Relaxed structures: CaYSeS

Shear strain was applied to CaYSeS between [0001] and [1-100]. The strain is the decrease of the right angle between them, in hundredths of a radian. Only the atoms relaxed in the strained cells.

CaYSeS (R3m), relaxed in LDA (VASP):
{"group": "R3m", "cell": {"a": 3.928, "c": 19.62}, "sites": [["Ca", "3a", 0, 0, 0.9997], ["S", "3a", 0, 0, 0.7464], ["Se", "3a", 0, 0, 0.2442], ["Y", "3a", 0, 0, 0.491]]}

CaYSeS (R3m), relaxed in optPBE-vdW (VASP):
{"group": "R3m", "cell": {"a": 4.029, "c": 20.137}, "sites": [["Ca", "3a", 0, 0, 0.9999], ["S", "3a", 0, 0, 0.7466], ["Se", "3a", 0, 0, 0.2439], ["Y", "3a", 0, 0, 0.4909]]}

CaYSeS (R3m), relaxed in HSE06 (our DFT code):
{"group": "R3m", "cell": {"a": 3.997, "c": 20.078}, "sites": [["Ca", "3a", 0, 0, 0.9999], ["S", "3a", 0, 0, 0.7467], ["Se", "3a", 0, 0, 0.2437], ["Y", "3a", 0, 0, 0.491]]}

CaYSeS (R3m), +1.2% shear strain between [0001] and [1-100], relaxed in r2SCAN (our DFT code):
{"group": "Cm", "cell": {"a": 6.95, "b": 4.013, "c": 7.04, "beta": 108.52}, "sites": [["Ca", "2a", 0.0002, 0, 0.001], ["S", "2a", 0.2528, 0, 0.7599], ["Se", "2a", 0.2567, 0.5, 0.2685], ["Y", "2a", 0.009, 0.5, 0.5267]]}

CaYSeS (R3m), +1.2% shear strain between [0001] and [1-100], relaxed in optPBE-vdW (VASP):
{"group": "Cm", "cell": {"a": 6.979, "b": 4.029, "c": 7.078, "beta": 108.5}, "sites": [["Ca", "2a", 0.4999, 0.5, 0.0004], ["S", "2a", 0.253, 0, 0.7602], ["Se", "2a", 0.2567, 0.5, 0.2683], ["Y", "2a", 0.0092, 0.5, 0.5272]]}

CaYSeS (R3m), +1.2% shear strain between [0001] and [1-100], relaxed in HSE06 (our DFT code):
{"group": "Cm", "cell": {"a": 6.922, "b": 3.997, "c": 7.053, "beta": 108.41}, "sites": [["Ca", "2a", 0.4999, 0.5, 0.0004], ["S", "2a", 0.2527, 0, 0.7597], ["Se", "2a", 0.257, 0.5, 0.269], ["Y", "2a", 0.0091, 0.5, 0.5269]]}

CaYSeS (R3m), +2.4% shear strain between [0001] and [1-100], relaxed in r2SCAN (our DFT code):
{"group": "Cm", "cell": {"a": 6.951, "b": 4.013, "c": 7.014, "beta": 107.91}, "sites": [["Ca", "2a", 0.5, 0.5, 0.001], ["S", "2a", 0.2524, 0, 0.7599], ["Se", "2a", 0.2573, 0.5, 0.2685], ["Y", "2a", 0.0091, 0.5, 0.5267]]}

CaYSeS (R3m), +2.4% shear strain between [0001] and [1-100], relaxed in PBEsol (our DFT code):
{"group": "Cm", "cell": {"a": 6.862, "b": 3.962, "c": 6.936, "beta": 107.87}, "sites": [["Ca", "2a", 0.4998, 0.5, 0.0006], ["S", "2a", 0.2524, 0, 0.7602], ["Se", "2a", 0.2573, 0.5, 0.2683], ["Y", "2a", 0.0092, 0.5, 0.5271]]}

CaYSeS (R3m), +2.4% shear strain between [0001] and [1-100], relaxed in LDA (VASP):
{"group": "Cm", "cell": {"a": 6.804, "b": 3.928, "c": 6.871, "beta": 107.89}, "sites": [["Ca", "2a", 0.4999, 0.5, 0.0008], ["S", "2a", 0.2527, 0, 0.7609], ["Se", "2a", 0.257, 0.5, 0.2674], ["Y", "2a", 0.0092, 0.5, 0.527]]}

CaYSeS (R3m), +2.4% shear strain between [0001] and [1-100], relaxed in optPBE-vdW (VASP):
{"group": "Cm", "cell": {"a": 6.98, "b": 4.029, "c": 7.052, "beta": 107.88}, "sites": [["Ca", "2a", 0.4997, 0.5, 0.0003], ["S", "2a", 0.2525, 0, 0.7602], ["Se", "2a", 0.2572, 0.5, 0.2683], ["Y", "2a", 0.0093, 0.5, 0.5273]]}

CaYSeS (R3m), +2.4% shear strain between [0001] and [1-100], relaxed in r2SCAN+rVV10 (our DFT code):
{"group": "Cm", "cell": {"a": 6.923, "b": 3.997, "c": 6.986, "beta": 107.91}, "sites": [["Ca", "2a", 0, 0, 0.0011], ["S", "2a", 0.2525, 0, 0.7603], ["Se", "2a", 0.2571, 0.5, 0.268], ["Y", "2a", 0.009, 0.5, 0.5266]]}

CaYSeS (R3m), +2.4% shear strain between [0001] and [1-100], relaxed in HSE06 (our DFT code):
{"group": "Cm", "cell": {"a": 6.923, "b": 3.997, "c": 7.027, "beta": 107.79}, "sites": [["Ca", "2a", 0.4997, 0.5, 0.0004], ["S", "2a", 0.2523, 0, 0.7597], ["Se", "2a", 0.2576, 0.5, 0.269], ["Y", "2a", 0.0092, 0.5, 0.5269]]}

CaYSeS (R3m), +3.6% shear strain between [0001] and [1-100], relaxed in r2SCAN (our DFT code):
{"group": "Cm", "cell": {"a": 6.951, "b": 4.013, "c": 6.988, "beta": 107.29}, "sites": [["Ca", "2a", 0.4998, 0.5, 0.0009], ["S", "2a", 0.2519, 0, 0.7599], ["Se", "2a", 0.2579, 0.5, 0.2686], ["Y", "2a", 0.0091, 0.5, 0.5267]]}

CaYSeS (R3m), +3.6% shear strain between [0001] and [1-100], relaxed in PBEsol (our DFT code):
{"group": "Cm", "cell": {"a": 6.863, "b": 3.962, "c": 6.911, "beta": 107.26}, "sites": [["Ca", "2a", 0.4996, 0.5, 0.0005], ["S", "2a", 0.2519, 0, 0.7601], ["Se", "2a", 0.2579, 0.5, 0.2683], ["Y", "2a", 0.0093, 0.5, 0.5271]]}

CaYSeS (R3m), +3.6% shear strain between [0001] and [1-100], relaxed in LDA (VASP):
{"group": "Cm", "cell": {"a": 6.805, "b": 3.928, "c": 6.846, "beta": 107.27}, "sites": [["Ca", "2a", 0.4997, 0.5, 0.0007], ["S", "2a", 0.2522, 0, 0.7609], ["Se", "2a", 0.2575, 0.5, 0.2675], ["Y", "2a", 0.0093, 0.5, 0.527]]}

CaYSeS (R3m), +3.6% shear strain between [0001] and [1-100], relaxed in optPBE-vdW (VASP):
{"group": "Cm", "cell": {"a": 6.98, "b": 4.029, "c": 7.026, "beta": 107.27}, "sites": [["Ca", "2a", 0.4995, 0.5, 0.0003], ["S", "2a", 0.2521, 0, 0.7602], ["Se", "2a", 0.2577, 0.5, 0.2684], ["Y", "2a", 0.0094, 0.5, 0.5273]]}

CaYSeS (R3m), +3.6% shear strain between [0001] and [1-100], relaxed in r2SCAN+rVV10 (our DFT code):
{"group": "Cm", "cell": {"a": 6.924, "b": 3.997, "c": 6.96, "beta": 107.29}, "sites": [["Ca", "2a", 0.4999, 0.5, 0.0011], ["S", "2a", 0.2521, 0, 0.7603], ["Se", "2a", 0.2576, 0.5, 0.2681], ["Y", "2a", 0.0091, 0.5, 0.5267]]}

CaYSeS (R3m), +3.6% shear strain between [0001] and [1-100], relaxed in HSE06 (our DFT code):
{"group": "Cm", "cell": {"a": 6.923, "b": 3.997, "c": 7.001, "beta": 107.17}, "sites": [["Ca", "2a", 0.4995, 0.5, 0.0004], ["S", "2a", 0.2518, 0, 0.7597], ["Se", "2a", 0.2582, 0.5, 0.2691], ["Y", "2a", 0.0092, 0.5, 0.5269]]}
